Relaxed structures: C6H4ClNO

Biaxial strain was applied to C6H4ClNO in the (100) plane. Positive strain is tensile. The atoms and the rest of the lattice relaxed, so that the only stress is the imposed one.

C6H4ClNO (P21), -2% biaxial strain in the (100) plane, relaxed in r2SCAN+D3(BJ):
{"group": "P2_1", "cell": {"a": 7.355, "b": 3.662, "c": 11.175, "beta": 104.49}, "sites": [["C", "2a", 0.1689, 0.4386, 0.7065], ["C", "2a", 0.264, 0.289, 0.8189], ["C", "2a", 0.2718, 0.5575, 0.6258], ["C", "2a", 0.4387, 0.8739, 0.2275], ["C", "2a", 0.4592, 0.2541, 0.8528], ["C", "2a", 0.4673, 0.5253, 0.6591], ["Cl", "2a", 0.1358, 0.1427, 0.9205], ["H", "2a", 0.0179, 0.4646, 0.684], ["H", "2a", 0.2035, 0.6804, 0.5383], ["H", "2a", 0.2872, 0.851, 0.2041], ["H", "2a", 0.4712, 0.6333, 0.0594], ["N", "2a", 0.437, 0.1607, 0.4267], ["O", "2a", 0.2658, 0.1655, 0.3939]]}

C6H4ClNO (P21), -2% biaxial strain in the (100) plane, relaxed in rVV10:
{"group": "P2_1", "cell": {"a": 7.31, "b": 3.615, "c": 11.28, "beta": 104.23}, "sites": [["C", "2a", 0.1665, 0.4392, 0.708], ["C", "2a", 0.2633, 0.2949, 0.8208], ["C", "2a", 0.2692, 0.5538, 0.6257], ["C", "2a", 0.4367, 0.8775, 0.2278], ["C", "2a", 0.4608, 0.2626, 0.8539], ["C", "2a", 0.4673, 0.5225, 0.658], ["Cl", "2a", 0.1336, 0.1516, 0.9239], ["H", "2a", 0.0136, 0.4639, 0.6859], ["H", "2a", 0.1986, 0.6727, 0.538], ["H", "2a", 0.2834, 0.8549, 0.2049], ["H", "2a", 0.4675, 0.6468, 0.0579], ["N", "2a", 0.4366, 0.1441, 0.43], ["O", "2a", 0.2617, 0.1523, 0.3991]]}

C6H4ClNO (P21), -2% biaxial strain in the (100) plane, relaxed in r2SCAN+D4:
{"group": "P2_1", "cell": {"a": 7.368, "b": 3.682, "c": 11.202, "beta": 104.25}, "sites": [["C", "2a", 0.1699, 0.4378, 0.7069], ["C", "2a", 0.2645, 0.2897, 0.8189], ["C", "2a", 0.2727, 0.556, 0.6262], ["C", "2a", 0.4388, 0.8751, 0.2278], ["C", "2a", 0.4591, 0.2561, 0.8525], ["C", "2a", 0.4676, 0.5248, 0.6592], ["Cl", "2a", 0.1365, 0.1439, 0.9204], ["H", "2a", 0.0192, 0.4629, 0.6846], ["H", "2a", 0.2048, 0.6774, 0.5389], ["H", "2a", 0.2877, 0.8532, 0.2046], ["H", "2a", 0.4716, 0.6368, 0.06], ["N", "2a", 0.4369, 0.1595, 0.4267], ["O", "2a", 0.2662, 0.1636, 0.3945]]}

C6H4ClNO (P21), -1% biaxial strain in the (100) plane, relaxed in r2SCAN+D3(BJ):
{"group": "P2_1", "cell": {"a": 7.29, "b": 3.699, "c": 11.286, "beta": 103.63}, "sites": [["C", "2a", 0.1704, 0.4362, 0.7096], ["C", "2a", 0.2666, 0.2883, 0.8199], ["C", "2a", 0.2732, 0.556, 0.6287], ["C", "2a", 0.435, 0.8763, 0.2293], ["C", "2a", 0.4629, 0.2562, 0.8514], ["C", "2a", 0.4698, 0.5258, 0.6593], ["Cl", "2a", 0.1383, 0.1407, 0.9217], ["H", "2a", 0.0184, 0.4601, 0.6888], ["H", "2a", 0.204, 0.6772, 0.5427], ["H", "2a", 0.2827, 0.8554, 0.2078], ["H", "2a", 0.4666, 0.6372, 0.0623], ["N", "2a", 0.4353, 0.1619, 0.427], ["O", "2a", 0.2632, 0.1654, 0.3972]]}

C6H4ClNO (P21), -1% biaxial strain in the (100) plane, relaxed in rVV10:
{"group": "P2_1", "cell": {"a": 7.243, "b": 3.652, "c": 11.393, "beta": 103.45}, "sites": [["C", "2a", 0.1689, 0.4417, 0.7117], ["C", "2a", 0.267, 0.298, 0.8222], ["C", "2a", 0.2712, 0.5534, 0.6286], ["C", "2a", 0.4323, 0.8764, 0.2302], ["C", "2a", 0.4655, 0.264, 0.8523], ["C", "2a", 0.4704, 0.5204, 0.6578], ["Cl", "2a", 0.1375, 0.1567, 0.926], ["H", "2a", 0.0152, 0.4676, 0.6916], ["H", "2a", 0.1996, 0.6712, 0.5425], ["H", "2a", 0.2782, 0.8522, 0.2096], ["H", "2a", 0.4618, 0.6489, 0.0612], ["N", "2a", 0.4345, 0.1398, 0.4313], ["O", "2a", 0.2586, 0.1463, 0.4034]]}

C6H4ClNO (P21), -1% biaxial strain in the (100) plane, relaxed in r2SCAN+D4:
{"group": "P2_1", "cell": {"a": 7.298, "b": 3.719, "c": 11.313, "beta": 103.44}, "sites": [["C", "2a", 0.171, 0.4352, 0.7098], ["C", "2a", 0.2668, 0.289, 0.8197], ["C", "2a", 0.2738, 0.5544, 0.6289], ["C", "2a", 0.4351, 0.8777, 0.2296], ["C", "2a", 0.4628, 0.2582, 0.8511], ["C", "2a", 0.47, 0.5253, 0.6593], ["Cl", "2a", 0.1387, 0.1419, 0.9214], ["H", "2a", 0.0193, 0.458, 0.689], ["H", "2a", 0.2049, 0.674, 0.5431], ["H", "2a", 0.283, 0.858, 0.2081], ["H", "2a", 0.467, 0.6409, 0.0629], ["N", "2a", 0.4352, 0.1606, 0.4271], ["O", "2a", 0.2634, 0.1635, 0.3977]]}

C6H4ClNO (P21), +1% biaxial strain in the (100) plane, relaxed in r2SCAN+D3(BJ):
{"group": "P2_1", "cell": {"a": 7.152, "b": 3.774, "c": 11.512, "beta": 102.37}, "sites": [["C", "2a", 0.1714, 0.4316, 0.7133], ["C", "2a", 0.2703, 0.2861, 0.8196], ["C", "2a", 0.2745, 0.5537, 0.6325], ["C", "2a", 0.4282, 0.8804, 0.2334], ["C", "2a", 0.4696, 0.2585, 0.8474], ["C", "2a", 0.474, 0.5275, 0.6591], ["Cl", "2a", 0.1415, 0.1358, 0.9213], ["H", "2a", 0.0172, 0.4518, 0.6949], ["H", "2a", 0.2032, 0.6724, 0.5494], ["H", "2a", 0.2736, 0.8631, 0.2147], ["H", "2a", 0.4581, 0.6418, 0.0692], ["N", "2a", 0.4321, 0.1663, 0.4274], ["O", "2a", 0.2575, 0.1678, 0.4022]]}

C6H4ClNO (P21), +1% biaxial strain in the (100) plane, relaxed in rVV10:
{"group": "P2_1", "cell": {"a": 7.119, "b": 3.726, "c": 11.623, "beta": 102.28}, "sites": [["C", "2a", 0.1717, 0.4442, 0.7163], ["C", "2a", 0.2726, 0.306, 0.8233], ["C", "2a", 0.2736, 0.5485, 0.632], ["C", "2a", 0.4246, 0.8776, 0.2346], ["C", "2a", 0.4737, 0.2717, 0.8492], ["C", "2a", 0.4752, 0.5149, 0.6566], ["Cl", "2a", 0.1433, 0.1712, 0.9283], ["H", "2a", 0.0161, 0.4703, 0.6989], ["H", "2a", 0.1996, 0.6599, 0.5482], ["H", "2a", 0.2687, 0.8532, 0.2171], ["H", "2a", 0.4515, 0.6622, 0.0667], ["N", "2a", 0.4311, 0.1264, 0.4339], ["O", "2a", 0.253, 0.1306, 0.4108]]}

C6H4ClNO (P21), +1% biaxial strain in the (100) plane, relaxed in r2SCAN+D4:
{"group": "P2_1", "cell": {"a": 7.168, "b": 3.794, "c": 11.541, "beta": 102.17}, "sites": [["C", "2a", 0.1721, 0.4301, 0.7135], ["C", "2a", 0.2705, 0.2874, 0.8197], ["C", "2a", 0.2751, 0.5508, 0.6327], ["C", "2a", 0.4286, 0.8826, 0.2333], ["C", "2a", 0.4692, 0.2619, 0.8474], ["C", "2a", 0.474, 0.5264, 0.6592], ["Cl", "2a", 0.1419, 0.1383, 0.9213], ["H", "2a", 0.0182, 0.4489, 0.6951], ["H", "2a", 0.2042, 0.6669, 0.5495], ["H", "2a", 0.2744, 0.8671, 0.2146], ["H", "2a", 0.4588, 0.6481, 0.0691], ["N", "2a", 0.4322, 0.1632, 0.4275], ["O", "2a", 0.2581, 0.165, 0.4023]]}

C6H4ClNO (P21), +2% biaxial strain in the (100) plane, relaxed in r2SCAN+D3(BJ):
{"group": "P2_1", "cell": {"a": 7.118, "b": 3.811, "c": 11.626, "beta": 101.97}, "sites": [["C", "2a", 0.1731, 0.4353, 0.7151], ["C", "2a", 0.2727, 0.2899, 0.8195], ["C", "2a", 0.2759, 0.5537, 0.6339], ["C", "2a", 0.4255, 0.8782, 0.2358], ["C", "2a", 0.4726, 0.2592, 0.8453], ["C", "2a", 0.4759, 0.5251, 0.6586], ["Cl", "2a", 0.1443, 0.1429, 0.9215], ["H", "2a", 0.0185, 0.4578, 0.698], ["H", "2a", 0.2041, 0.6716, 0.5521], ["H", "2a", 0.2705, 0.8582, 0.2186], ["H", "2a", 0.4546, 0.6424, 0.0727], ["N", "2a", 0.4307, 0.1609, 0.4283], ["O", "2a", 0.2555, 0.1615, 0.4047]]}

C6H4ClNO (P21), +2% biaxial strain in the (100) plane, relaxed in rVV10:
{"group": "P2_1", "cell": {"a": 7.065, "b": 3.763, "c": 11.738, "beta": 101.88}, "sites": [["C", "2a", 0.1723, 0.4434, 0.7172], ["C", "2a", 0.2741, 0.5461, 0.6328], ["C", "2a", 0.2746, 0.3078, 0.8228], ["C", "2a", 0.4216, 0.8789, 0.2368], ["C", "2a", 0.4769, 0.5136, 0.6558], ["C", "2a", 0.477, 0.2745, 0.8471], ["Cl", "2a", 0.1455, 0.175, 0.9279], ["H", "2a", 0.0158, 0.4687, 0.7008], ["H", "2a", 0.1988, 0.6551, 0.5501], ["H", "2a", 0.2647, 0.8553, 0.2204], ["H", "2a", 0.4471, 0.6672, 0.0699], ["N", "2a", 0.43, 0.1239, 0.4348], ["O", "2a", 0.2507, 0.1274, 0.4133]]}

C6H4ClNO (P21), +2% biaxial strain in the (100) plane, relaxed in r2SCAN+D4:
{"group": "P2_1", "cell": {"a": 7.126, "b": 3.832, "c": 11.656, "beta": 101.75}, "sites": [["C", "2a", 0.1734, 0.4323, 0.7149], ["C", "2a", 0.2728, 0.29, 0.8193], ["C", "2a", 0.2763, 0.5507, 0.6339], ["C", "2a", 0.4257, 0.8814, 0.2358], ["C", "2a", 0.4724, 0.2627, 0.8451], ["C", "2a", 0.476, 0.5248, 0.6585], ["Cl", "2a", 0.1445, 0.1431, 0.9211], ["H", "2a", 0.019, 0.4524, 0.6977], ["H", "2a", 0.2046, 0.6658, 0.552], ["H", "2a", 0.271, 0.8645, 0.2185], ["H", "2a", 0.455, 0.6491, 0.0728], ["N", "2a", 0.4308, 0.1596, 0.4284], ["O", "2a", 0.2559, 0.1603, 0.4051]]}

C6H4ClNO (P21), +2% biaxial strain in the (100) plane, other dimensions held, relaxed in r2SCAN+D3(BJ):
{"group": "P2_1", "cell": {"a": 7.216, "b": 3.811, "c": 11.627, "beta": 103.11}, "sites": [["C", "2a", 0.175, 0.4371, 0.7117], ["C", "2a", 0.2737, 0.2934, 0.8177], ["C", "2a", 0.277, 0.552, 0.6313], ["C", "2a", 0.4273, 0.8768, 0.2345], ["C", "2a", 0.4717, 0.2609, 0.8457], ["C", "2a", 0.4751, 0.5222, 0.6584], ["Cl", "2a", 0.1466, 0.1511, 0.9188], ["H", "2a", 0.0219, 0.4607, 0.6931], ["H", "2a", 0.2059, 0.6684, 0.5483], ["H", "2a", 0.2737, 0.8561, 0.2155], ["H", "2a", 0.4561, 0.6455, 0.0712], ["N", "2a", 0.4321, 0.1556, 0.4276], ["O", "2a", 0.2585, 0.157, 0.4015]]}

C6H4ClNO (P21), +2% biaxial strain in the (100) plane, other dimensions held, relaxed in rVV10:
{"group": "P2_1", "cell": {"a": 7.174, "b": 3.763, "c": 11.738, "beta": 102.99}, "sites": [["C", "2a", 0.1745, 0.446, 0.714], ["C", "2a", 0.2754, 0.5438, 0.6303], ["C", "2a", 0.2755, 0.3129, 0.8212], ["C", "2a", 0.4239, 0.8767, 0.2353], ["C", "2a", 0.4755, 0.2769, 0.8477], ["C", "2a", 0.4759, 0.5095, 0.6558], ["Cl", "2a", 0.1477, 0.1874, 0.9256], ["H", "2a", 0.0198, 0.4729, 0.6961], ["H", "2a", 0.2013, 0.6507, 0.5464], ["H", "2a", 0.2687, 0.8516, 0.2172], ["H", "2a", 0.4495, 0.6713, 0.068], ["N", "2a", 0.4314, 0.1164, 0.434], ["O", "2a", 0.2541, 0.1206, 0.4099]]}

C6H4ClNO (P21), +2% biaxial strain in the (100) plane, other dimensions held, relaxed in r2SCAN+D4:
{"group": "P2_1", "cell": {"a": 7.233, "b": 3.832, "c": 11.656, "beta": 102.95}, "sites": [["C", "2a", 0.1756, 0.434, 0.7112], ["C", "2a", 0.2738, 0.2942, 0.8174], ["C", "2a", 0.2776, 0.5483, 0.6311], ["C", "2a", 0.4277, 0.8803, 0.2342], ["C", "2a", 0.4713, 0.2653, 0.8458], ["C", "2a", 0.4752, 0.5214, 0.6585], ["Cl", "2a", 0.1468, 0.1527, 0.9183], ["H", "2a", 0.0227, 0.4552, 0.6924], ["H", "2a", 0.2069, 0.6614, 0.5479], ["H", "2a", 0.2745, 0.8625, 0.2149], ["H", "2a", 0.4569, 0.6537, 0.0708], ["N", "2a", 0.432, 0.1534, 0.4275], ["O", "2a", 0.259, 0.1543, 0.4015]]}
